Relaxed structures: MoAl5

In MoAl5, one Mo atom in 8 was replaced by Cd, In or Bi. All runs used one cell of 48 atoms, in which the atoms and the lattice relaxed.

MoAl5 (R-3c), relaxed in r2SCAN+SOC:
{"group": "R-3c", "cell": {"a": 4.902, "c": 26.214}, "sites": [["Al", "12c", 0, 0, 0.169], ["Al", "18e", 0, 0.3436, 0.25], ["Mo", "6b", 0, 0, 0]]}

Cd substituting for Mo in MoAl5 (R-3c), 1 in 8, relaxed in r2SCAN:
{"group": "R-3", "cell": {"a": 9.819, "c": 26.534}, "sites": [["Al", "6c", 0, 0, 0.1666], ["Al", "6c", 0, 0, 0.3318], ["Al", "18f", 0.0018, 0.3397, 0.5837], ["Al", "18f", 0.0019, 0.5033, 0.1683], ["Al", "18f", 0.0045, 0.8334, 0.249], ["Al", "18f", 0.0048, 0.8342, 0.9149], ["Al", "18f", 0.0122, 0.1686, 0.4176], ["Al", "18f", 0.0134, 0.5072, 0.3312], ["Cd", "3a", 0, 0, 0], ["Mo", "3b", 0, 0, 0.5], ["Mo", "9d", 0, 0.5, 0.5], ["Mo", "9e", 0, 0.5, 0]]}

Cd substituting for Mo in MoAl5 (R-3c), 1 in 8, relaxed in PBEsol:
{"group": "R-3", "cell": {"a": 9.841, "c": 26.471}, "sites": [["Al", "6c", 0, 0, 0.1665], ["Al", "6c", 0, 0, 0.3316], ["Al", "18f", 0.0014, 0.6611, 0.5837], ["Al", "18f", 0.0019, 0.4983, 0.1685], ["Al", "18f", 0.0047, 0.1719, 0.2489], ["Al", "18f", 0.0053, 0.1709, 0.9151], ["Al", "18f", 0.0139, 0.5065, 0.331], ["Al", "18f", 0.014, 0.8451, 0.4177], ["Cd", "3a", 0, 0, 0], ["Mo", "3b", 0, 0, 0.5], ["Mo", "9d", 0, 0.5, 0.5], ["Mo", "9e", 0, 0.5, 0]]}

Cd substituting for Mo in MoAl5 (R-3c), 1 in 8, relaxed in r2SCAN+SOC:
{"group": "R-3", "cell": {"a": 9.819, "c": 26.535}, "sites": [["Al", "6c", 0, 0, 0.1666], ["Al", "6c", 0, 0, 0.3318], ["Al", "18f", 0.0018, 0.3397, 0.5837], ["Al", "18f", 0.0019, 0.5032, 0.1683], ["Al", "18f", 0.0044, 0.8334, 0.249], ["Al", "18f", 0.0048, 0.8342, 0.9149], ["Al", "18f", 0.0122, 0.1686, 0.4176], ["Al", "18f", 0.0134, 0.5072, 0.3312], ["Cd", "3a", 0, 0, 0], ["Mo", "3b", 0, 0, 0.5], ["Mo", "9d", 0, 0.5, 0.5], ["Mo", "9e", 0, 0.5, 0]]}

Cd substituting for Mo in MoAl5 (R-3c), 1 in 8, relaxed in HSE06:
{"group": "R-3", "cell": {"a": 9.867, "c": 26.41}, "sites": [["Al", "6c", 0, 0, 0.1664], ["Al", "6c", 0, 0, 0.3312], ["Al", "18f", 0.0018, 0.66, 0.5838], ["Al", "18f", 0.0021, 0.4977, 0.1688], ["Al", "18f", 0.0055, 0.1726, 0.2487], ["Al", "18f", 0.0059, 0.1716, 0.9151], ["Al", "18f", 0.0154, 0.5071, 0.3306], ["Al", "18f", 0.0168, 0.8472, 0.4177], ["Cd", "3a", 0, 0, 0], ["Mo", "3b", 0, 0, 0.5], ["Mo", "9d", 0, 0.5, 0.5], ["Mo", "9e", 0, 0.5, 0]]}

In substituting for Mo in MoAl5 (R-3c), 1 in 8, relaxed in r2SCAN:
{"group": "R-3", "cell": {"a": 9.823, "c": 26.605}, "sites": [["Al", "6c", 0, 0, 0.1681], ["Al", "6c", 0, 0, 0.3331], ["Al", "18f", 0.0022, 0.5034, 0.6681], ["Al", "18f", 0.0025, 0.3402, 0.0835], ["Al", "18f", 0.0043, 0.8326, 0.4143], ["Al", "18f", 0.005, 0.8338, 0.749], ["Al", "18f", 0.0125, 0.1685, 0.9178], ["Al", "18f", 0.0151, 0.5081, 0.8311], ["In", "3b", 0, 0, 0.5], ["Mo", "3a", 0, 0, 0], ["Mo", "9d", 0, 0.5, 0.5], ["Mo", "9e", 0, 0.5, 0]]}

In substituting for Mo in MoAl5 (R-3c), 1 in 8, relaxed in PBEsol:
{"group": "R-3", "cell": {"a": 9.844, "c": 26.557}, "sites": [["Al", "6c", 0, 0, 0.1668], ["Al", "6c", 0, 0, 0.3317], ["Al", "18f", 0.0023, 0.5037, 0.1683], ["Al", "18f", 0.0023, 0.341, 0.5836], ["Al", "18f", 0.0047, 0.8328, 0.9144], ["Al", "18f", 0.0053, 0.8333, 0.2488], ["Al", "18f", 0.0142, 0.1688, 0.4178], ["Al", "18f", 0.0156, 0.5084, 0.3309], ["In", "3a", 0, 0, 0], ["Mo", "3b", 0, 0, 0.5], ["Mo", "9d", 0, 0.5, 0.5], ["Mo", "9e", 0, 0.5, 0]]}

In substituting for Mo in MoAl5 (R-3c), 1 in 8, relaxed in r2SCAN+SOC:
{"group": "R-3", "cell": {"a": 9.823, "c": 26.608}, "sites": [["Al", "6c", 0, 0, 0.1669], ["Al", "6c", 0, 0, 0.3319], ["Al", "18f", 0.0022, 0.5034, 0.1681], ["Al", "18f", 0.0025, 0.3402, 0.5836], ["Al", "18f", 0.0043, 0.8326, 0.9143], ["Al", "18f", 0.0051, 0.8339, 0.249], ["Al", "18f", 0.0125, 0.1685, 0.4178], ["Al", "18f", 0.015, 0.5081, 0.3311], ["In", "3a", 0, 0, 0], ["Mo", "3b", 0, 0, 0.5], ["Mo", "9d", 0, 0.5, 0.5], ["Mo", "9e", 0, 0.5, 0]]}

In substituting for Mo in MoAl5 (R-3c), 1 in 8, relaxed in HSE06:
{"group": "R-3", "cell": {"a": 9.866, "c": 26.496}, "sites": [["Al", "6c", 0, 0, 0.1686], ["Al", "6c", 0, 0, 0.3333], ["Al", "18f", 0.0024, 0.5044, 0.6686], ["Al", "18f", 0.0025, 0.342, 0.0837], ["Al", "18f", 0.0053, 0.8329, 0.4144], ["Al", "18f", 0.0059, 0.8333, 0.7487], ["Al", "18f", 0.0167, 0.5091, 0.8305], ["Al", "18f", 0.0167, 0.1694, 0.9179], ["In", "3b", 0, 0, 0.5], ["Mo", "3a", 0, 0, 0], ["Mo", "9d", 0, 0.5, 0.5], ["Mo", "9e", 0, 0.5, 0]]}

Bi substituting for Mo in MoAl5 (R-3c), 1 in 8, relaxed in r2SCAN:
{"group": "R-3", "cell": {"a": 9.893, "c": 26.581}, "sites": [["Al", "6c", 0, 0, 0.1684], ["Al", "6c", 0, 0, 0.334], ["Al", "18f", 0.0036, 0.5043, 0.6682], ["Al", "18f", 0.0036, 0.8262, 0.4139], ["Al", "18f", 0.0047, 0.3437, 0.084], ["Al", "18f", 0.008, 0.8365, 0.7484], ["Al", "18f", 0.0166, 0.1688, 0.9178], ["Al", "18f", 0.0226, 0.5115, 0.8308], ["Bi", "3b", 0, 0, 0.5], ["Mo", "3a", 0, 0, 0], ["Mo", "9d", 0, 0.5, 0.5], ["Mo", "9e", 0, 0.5, 0]]}

Bi substituting for Mo in MoAl5 (R-3c), 1 in 8, relaxed in PBEsol:
{"group": "R-3", "cell": {"a": 9.918, "c": 26.512}, "sites": [["Al", "6c", 0, 0, 0.1658], ["Al", "6c", 0, 0, 0.3313], ["Al", "18f", 0.0037, 0.4993, 0.1684], ["Al", "18f", 0.0039, 0.178, 0.914], ["Al", "18f", 0.0042, 0.6597, 0.584], ["Al", "18f", 0.0082, 0.1722, 0.2482], ["Al", "18f", 0.0187, 0.8494, 0.4178], ["Al", "18f", 0.0229, 0.5113, 0.3306], ["Bi", "3a", 0, 0, 0], ["Mo", "3b", 0, 0, 0.5], ["Mo", "9d", 0, 0.5, 0.5], ["Mo", "9e", 0, 0.5, 0]]}

Bi substituting for Mo in MoAl5 (R-3c), 1 in 8, relaxed in r2SCAN+SOC:
{"group": "R-3", "cell": {"a": 9.891, "c": 26.594}, "sites": [["Al", "6c", 0, 0, 0.166], ["Al", "6c", 0, 0, 0.3316], ["Al", "18f", 0.0036, 0.5044, 0.1681], ["Al", "18f", 0.0036, 0.8264, 0.9139], ["Al", "18f", 0.0048, 0.3438, 0.584], ["Al", "18f", 0.008, 0.8365, 0.2483], ["Al", "18f", 0.0166, 0.1689, 0.4178], ["Al", "18f", 0.0227, 0.5116, 0.3308], ["Bi", "3a", 0, 0, 0], ["Mo", "3b", 0, 0, 0.5], ["Mo", "9d", 0, 0.5, 0.5], ["Mo", "9e", 0, 0.5, 0]]}

Bi substituting for Mo in MoAl5 (R-3c), 1 in 8, relaxed in HSE06:
{"group": "R-3", "cell": {"a": 9.943, "c": 26.441}, "sites": [["Al", "6c", 0, 0, 0.1656], ["Al", "6c", 0, 0, 0.3309], ["Al", "18f", 0.004, 0.4987, 0.1689], ["Al", "18f", 0.0046, 0.6585, 0.5842], ["Al", "18f", 0.0047, 0.1787, 0.9142], ["Al", "18f", 0.009, 0.1728, 0.248], ["Al", "18f", 0.0219, 0.8518, 0.4179], ["Al", "18f", 0.024, 0.5117, 0.3301], ["Bi", "3a", 0, 0, 0], ["Mo", "3b", 0, 0, 0.5], ["Mo", "9d", 0, 0.5, 0.5], ["Mo", "9e", 0, 0.5, 0]]}
